Relaxed structures: HgSnSTe

In HgSnSTe, every Hg atom was replaced by Mg or Ge. Each began in the structure of HgSnSTe, and the atoms and the lattice relaxed within its symmetry.

HgSnSTe (P4/mmm), unstable to distortion according to a learned potential, relaxed in PBEsol (VASP):
{"group": "P4/mmm", "cell": {"a": 4.075, "c": 6.194}, "sites": [["Hg", "1a", 0, 0, 0], ["S", "1b", 0, 0, 0.5], ["Sn", "1d", 0.5, 0.5, 0.5], ["Te", "1c", 0.5, 0.5, 0]]}

MgSnSTe (P4/mmm), unstable to distortion according to a learned potential, relaxed in PBEsol (VASP):
{"group": "P4/mmm", "cell": {"a": 4.08, "c": 5.998}, "sites": [["Mg", "1a", 0, 0, 0], ["S", "1b", 0, 0, 0.5], ["Sn", "1d", 0.5, 0.5, 0.5], ["Te", "1c", 0.5, 0.5, 0]]}

GeSnSTe (P4/mmm), unstable to distortion according to a learned potential, relaxed in PBEsol (VASP):
{"group": "P4/mmm", "cell": {"a": 4.102, "c": 5.961}, "sites": [["Ge", "1a", 0, 0, 0], ["S", "1b", 0, 0, 0.5], ["Sn", "1d", 0.5, 0.5, 0.5], ["Te", "1c", 0.5, 0.5, 0]]}
